Relaxed structures: ScIn2Ga3N6

In ScIn2Ga3N6, a fraction x of the Ga atoms was replaced by Al. Every composition used one cell of 12 atoms with 3 of these sites, and the atoms and the lattice relaxed.

ScIn2Ga3N6 (Cm), relaxed in PBE:
{"group": "Cm", "cell": {"a": 12.406, "b": 3.378, "c": 8.056, "beta": 104.77}, "sites": [["Ga", "2a", 0.2265, 0, 0.4506], ["Ga", "2a", 0.3875, 0.5, 0.7635], ["Ga", "2a", 0.4434, 0.5, 0.3986], ["In", "2a", 0.0546, 0.5, 0.1182], ["In", "2a", 0.2831, 0, 0.0559], ["N", "2a", 0.0081, 0, 0.6452], ["N", "2a", 0.0724, 0, 0.2908], ["N", "2a", 0.1785, 0.5, 0.9758], ["N", "2a", 0.2413, 0.5, 0.5903], ["N", "2a", 0.353, 0, 0.3335], ["N", "2a", 0.4046, 0, 0.9036], ["Sc", "2a", 0.107, 0.5, 0.714]]}

ScIn2AlGa2N6 (Cm), relaxed in PBE:
{"group": "Cm", "cell": {"a": 12.311, "b": 3.36, "c": 8.021, "beta": 104.5}, "sites": [["Al", "2a", 0.443, 0.5, 0.399], ["Ga", "2a", 0.2264, 0, 0.4494], ["Ga", "2a", 0.3877, 0.5, 0.7621], ["In", "2a", 0.054, 0.5, 0.1205], ["In", "2a", 0.2841, 0, 0.058], ["N", "2a", 0.0067, 0, 0.6379], ["N", "2a", 0.0693, 0, 0.2944], ["N", "2a", 0.1785, 0.5, 0.9768], ["N", "2a", 0.2411, 0.5, 0.5895], ["N", "2a", 0.3578, 0, 0.3365], ["N", "2a", 0.4054, 0, 0.9024], ["Sc", "2a", 0.1059, 0.5, 0.7136]]}

ScIn2Al2GaN6 (Cm), relaxed in PBE:
{"group": "Cm", "cell": {"a": 12.264, "b": 3.343, "c": 7.957, "beta": 104.46}, "sites": [["Al", "2a", 0.3879, 0.5, 0.762], ["Al", "2a", 0.4424, 0.5, 0.4002], ["Ga", "2a", 0.2272, 0, 0.4521], ["In", "2a", 0.0534, 0.5, 0.1192], ["In", "2a", 0.2854, 0, 0.0554], ["N", "2a", 0.0033, 0, 0.6413], ["N", "2a", 0.0695, 0, 0.2958], ["N", "2a", 0.1789, 0.5, 0.9762], ["N", "2a", 0.2445, 0.5, 0.5953], ["N", "2a", 0.3577, 0, 0.3356], ["N", "2a", 0.4054, 0, 0.8938], ["Sc", "2a", 0.1045, 0.5, 0.713]]}
